Relaxed structures: SnO

In SnO, every Sn atom was replaced by Mg, Ni, Cu or Ge. Each began in the structure of SnO, and the atoms and the lattice relaxed within its symmetry.

GeO (P4/nmm), unstable to distortion according to a learned potential, relaxed in rev-vdW-DF2 (VASP):
{"group": "P4/nmm", "origin": 2, "cell": {"a": 3.604, "c": 4.391}, "sites": [["Ge", "2c", 0.25, 0.25, 0.2629], ["O", "2b", 0.25, 0.75, 0.5]]}

CuO (P4/nmm), held on the lattice of SnO, relaxed in rev-vdW-DF2 (VASP):
{"group": "P4/nmm", "origin": 2, "cell": {"a": 3.846, "c": 4.844}, "sites": [["Cu", "2c", 0.25, 0.25, 0.4408], ["O", "2b", 0.25, 0.75, 0.5]]}
